Relaxed structures: In2GaAl2P5

Films of In2GaAl2P5 with (010) faces were cut to different thicknesses. Each has the bulk's composition, and bare surfaces. Indices refer to the conventional cell of the ordered crystal (Cm). The in-plane lattice was held at the bulk's, and all atoms relaxed.

The (010) surface of In2GaAl2P5 (Cm), 4.0 Å film, relaxed in PBEsol (VASP):
20
Lattice="11.924 0.0002 0 -2.6358 9.3654 0 0 0 14.9865" pbc="T T F"
P 1.088 7.963 6.166
P 10.402 0.39 6.251
P -0.125 4.383 6.31
P 5.228 2.49 6.353
P 6.234 6.212 6.364
In 3.49 0.879 7.175
Ga -0.428 6.521 7.164
Al 6.167 8.38 7.232
In 10.206 2.682 7.258
Al 4.837 4.586 7.294
In 2.926 7.365 7.728
Al -2.443 9.268 7.692
Ga 6.852 1.838 7.823
Al 1.523 3.697 7.755
In 8.135 5.562 7.811
P 1.59 1.529 8.622
P 9.872 7.173 8.633
P 3.122 5.073 8.736
P 4.519 9.066 8.676
P 8.368 3.28 8.82

The (010) surface of In2GaAl2P5 (Cm), 6.0 Å film, relaxed in PBEsol (VASP):
30
Lattice="11.924 0.0002 0 -2.6358 9.3654 0 0 0 16.9729" pbc="T T F"
P 6.471 6.16 6.231
P 1.278 7.886 6.194
P 10.636 0.266 6.343
P 5.415 2.419 6.339
P 0.127 4.31 6.347
In 3.449 0.914 6.789
In 10.191 2.688 6.81
Al 4.862 4.618 6.89
Ga -0.428 6.494 6.892
Al 6.137 8.353 6.908
Al 11.69 0.017 8.486
P 1.638 1.522 8.486
Ga 6.396 2.001 8.486
P 8.374 3.301 8.486
Al 1.118 3.852 8.486
P 3.188 5.081 8.486
In 7.698 5.751 8.486
P 9.872 7.125 8.486
In 2.456 7.535 8.486
P 4.517 9.06 8.486
Al 4.862 4.618 10.083
Ga -0.428 6.494 10.08
Al 6.137 8.353 10.065
In 3.449 0.914 10.184
In 10.191 2.688 10.163
P 10.636 0.266 10.629
P 5.415 2.419 10.633
P 0.127 4.31 10.626
P 6.471 6.16 10.742
P 1.278 7.886 10.779

The (010) surface of In2GaAl2P5 (Cm), 7.9 Å film, relaxed in PBEsol (VASP):
40
Lattice="11.924 0.0002 0 -2.6358 9.3654 0 0 0 18.9594" pbc="T T F"
P 6.434 6.16 6.222
P 1.266 7.885 6.161
P 10.652 0.27 6.313
P 5.43 2.411 6.341
P 0.118 4.322 6.345
In 3.511 0.889 6.904
In 10.249 2.664 6.941
Al 4.912 4.583 7.019
Ga -0.384 6.489 6.994
Al 6.211 8.34 7.007
In 7.79 5.721 8.334
In 2.572 7.49 8.317
Ga 6.505 1.936 8.385
Al 1.185 3.836 8.394
Al 9.157 9.361 8.361
P 1.694 1.518 8.513
P 8.428 3.282 8.536
P 4.595 9.033 8.549
P 3.238 5.039 8.583
P -2 7.111 8.551
P 10.518 0.356 10.377
P 5.28 2.428 10.409
P -0.05 4.35 10.411
P 6.338 6.201 10.446
P 1.148 7.964 10.423
In 3.146 1.038 10.626
In 9.852 2.807 10.642
Al 4.513 4.678 10.599
Ga -0.775 6.619 10.574
Al 5.829 8.519 10.565
Al -2.368 9.266 11.941
Ga 6.895 1.806 11.966
Al 1.566 3.657 11.952
In 2.969 7.347 12.018
In 8.155 5.572 12.055
P 3.372 4.952 12.647
P -1.85 7.093 12.618
P 4.762 9.004 12.614
P 1.79 1.477 12.738
P 8.546 3.202 12.798
